Relaxed structures: Ni3CuAl2

Films of Ni3CuAl2 with (110) faces were cut to different thicknesses. Each has the bulk's composition, and bare surfaces. The in-plane lattice was held at the bulk's, and all atoms relaxed.

Ni3CuAl2 (P4/mmm), relaxed in r2SCAN:
{"group": "P4/mmm", "cell": {"a": 2.892, "c": 8.195}, "sites": [["Al", "2h", 0.5, 0.5, 0.1733], ["Cu", "1d", 0.5, 0.5, 0.5], ["Ni", "1a", 0, 0, 0], ["Ni", "2g", 0, 0, 0.3341]]}

Ni3CuAl2 (P4/mmm), relaxed in r2SCAN+rVV10:
{"group": "P4/mmm", "cell": {"a": 2.886, "c": 8.171}, "sites": [["Al", "2h", 0.5, 0.5, 0.1735], ["Cu", "1d", 0.5, 0.5, 0.5], ["Ni", "1a", 0, 0, 0], ["Ni", "2g", 0, 0, 0.3347]]}

The (110) surface of Ni3CuAl2 (P4/mmm), 4.1 Å film, relaxed in r2SCAN:
12
Lattice="8.1949 0 0 0 4.0901 0 0 0 15.0483" pbc="T T F"
Al 1.402 0 6.352
Al 6.793 0 6.352
Cu 4.097 0 6.471
Ni 0 2.045 6.637
Ni 2.667 2.045 6.667
Ni 5.528 2.045 6.667
Ni 0 0 8.411
Ni 2.667 0 8.382
Ni 5.528 0 8.382
Cu 4.097 2.045 8.577
Al 1.402 2.045 8.696
Al 6.793 2.045 8.696

The (110) surface of Ni3CuAl2 (P4/mmm), 4.1 Å film, relaxed in PBEsol:
12
Lattice="8.1435 0 0 0 4.0966 0 0 0 15.0483" pbc="T T F"
Al 1.404 0 6.342
Al 6.739 0 6.342
Cu 4.072 0 6.454
Ni 0 2.048 6.646
Ni 2.662 2.048 6.671
Ni 5.481 2.048 6.671
Ni 0 0 8.402
Ni 2.662 0 8.377
Ni 5.481 0 8.377
Cu 4.072 2.048 8.595
Al 1.404 2.048 8.707
Al 6.739 2.048 8.707

The (110) surface of Ni3CuAl2 (P4/mmm), 4.1 Å film, relaxed in r2SCAN+rVV10:
12
Lattice="8.1707 0 0 0 4.0809 0 0 0 15.0483" pbc="T T F"
Al 1.401 0 6.342
Al 6.769 0 6.342
Cu 4.085 0 6.461
Ni 0 2.04 6.645
Ni 2.664 2.04 6.673
Ni 5.506 2.04 6.673
Ni 0 0 8.403
Ni 2.664 0 8.375
Ni 5.506 0 8.375
Cu 4.085 2.04 8.587
Al 1.401 2.04 8.706
Al 6.769 2.04 8.706

The (110) surface of Ni3CuAl2 (P4/mmm), 6.1 Å film, relaxed in r2SCAN:
18
Lattice="8.1949 0 0 0 4.0901 0 0 0 17.0965" pbc="T T F"
Al 1.419 0 6.406
Al 6.776 0 6.406
Cu 4.097 0 6.531
Ni 0 2.045 6.599
Ni 2.698 2.045 6.604
Ni 5.497 2.045 6.604
Ni 0 0 8.548
Ni 2.72 0 8.548
Ni 5.474 0 8.548
Al 1.399 2.045 8.548
Cu 4.097 2.045 8.548
Al 6.796 2.045 8.548
Ni 0 2.045 10.498
Ni 2.698 2.045 10.493
Ni 5.497 2.045 10.493
Cu 4.097 0 10.565
Al 1.419 0 10.691
Al 6.776 0 10.691

The (110) surface of Ni3CuAl2 (P4/mmm), 6.1 Å film, relaxed in PBEsol:
18
Lattice="8.1435 0 0 0 4.0966 0 0 0 17.0965" pbc="T T F"
Al 1.421 0 6.397
Al 6.723 0 6.397
Cu 4.072 0 6.525
Ni 0 2.048 6.595
Ni 2.693 2.048 6.598
Ni 5.45 2.048 6.598
Ni 0 0 8.548
Ni 2.706 0 8.548
Ni 5.437 0 8.548
Al 1.398 2.048 8.548
Cu 4.072 2.048 8.548
Al 6.745 2.048 8.548
Ni 0 2.048 10.501
Ni 2.693 2.048 10.499
Ni 5.45 2.048 10.499
Cu 4.072 0 10.571
Al 1.421 0 10.7
Al 6.723 0 10.7

The (110) surface of Ni3CuAl2 (P4/mmm), 6.1 Å film, relaxed in r2SCAN+rVV10:
18
Lattice="8.1707 0 0 0 4.0809 0 0 0 17.0965" pbc="T T F"
Al 1.418 0 6.403
Al 6.753 0 6.403
Cu 4.085 0 6.533
Ni 0 2.04 6.603
Ni 2.697 2.04 6.606
Ni 5.474 2.04 6.606
Ni 0 0 8.548
Ni 2.715 0 8.548
Ni 5.456 0 8.548
Al 1.398 2.04 8.548
Cu 4.085 2.04 8.548
Al 6.772 2.04 8.548
Ni 0 2.04 10.493
Ni 2.697 2.04 10.491
Ni 5.474 2.04 10.491
Cu 4.085 0 10.563
Al 1.418 0 10.694
Al 6.753 0 10.694

The (110) surface of Ni3CuAl2 (P4/mmm), 8.2 Å film, relaxed in r2SCAN:
24
Lattice="8.1949 0 0 0 4.0901 0 0 0 19.1448" pbc="T T F"
Al 1.425 0 6.383
Al 6.769 0 6.383
Cu 4.097 0 6.465
Ni 0 2.045 6.636
Ni 2.703 2.045 6.634
Ni 5.492 2.045 6.634
Ni 0 0 8.53
Ni 2.73 0 8.496
Ni 5.465 0 8.496
Al 1.423 2.045 8.593
Cu 4.097 2.045 8.619
Al 6.772 2.045 8.593
Cu 4.097 0 10.526
Al 1.423 0 10.552
Al 6.772 0 10.552
Ni 0 2.045 10.614
Ni 2.73 2.045 10.649
Ni 5.465 2.045 10.649
Ni 0 0 12.509
Ni 2.703 0 12.51
Ni 5.492 0 12.51
Cu 4.097 2.045 12.68
Al 1.425 2.045 12.762
Al 6.769 2.045 12.762

The (110) surface of Ni3CuAl2 (P4/mmm), 8.2 Å film, relaxed in PBEsol:
24
Lattice="8.1435 0 0 0 4.0966 0 0 0 19.1448" pbc="T T F"
Al 1.425 0 6.358
Cu 4.072 0 6.43
Al 6.718 0 6.358
Ni 0 2.048 6.634
Ni 2.704 2.048 6.644
Ni 5.439 2.048 6.644
Ni 0 0 8.51
Ni 2.716 0 8.466
Ni 5.428 0 8.466
Al 1.419 2.048 8.604
Cu 4.072 2.048 8.65
Al 6.725 2.048 8.604
Al 1.419 0 10.54
Cu 4.072 0 10.495
Al 6.725 0 10.54
Ni 0 2.048 10.635
Ni 2.716 2.048 10.679
Ni 5.428 2.048 10.679
Ni 0 0 12.51
Ni 2.704 0 12.501
Ni 5.439 0 12.501
Cu 4.072 2.048 12.714
Al 1.425 2.048 12.787
Al 6.718 2.048 12.787

The (110) surface of Ni3CuAl2 (P4/mmm), 8.2 Å film, relaxed in r2SCAN+rVV10:
24
Lattice="8.1707 0 0 0 4.0809 0 0 0 19.1448" pbc="T T F"
Al 1.424 0 6.375
Al 6.747 0 6.375
Cu 4.085 0 6.461
Ni 0 2.04 6.641
Ni 2.704 2.04 6.644
Ni 5.467 2.04 6.644
Ni 0 0 8.526
Ni 2.724 0 8.49
Ni 5.447 0 8.49
Al 1.419 2.04 8.598
Cu 4.085 2.04 8.631
Al 6.751 2.04 8.598
Al 1.419 0 10.547
Cu 4.085 0 10.513
Al 6.751 0 10.547
Ni 0 2.04 10.618
Ni 2.724 2.04 10.655
Ni 5.447 2.04 10.655
Ni 0 0 12.504
Ni 2.704 0 12.501
Ni 5.467 0 12.501
Cu 4.085 2.04 12.684
Al 1.424 2.04 12.77
Al 6.747 2.04 12.77
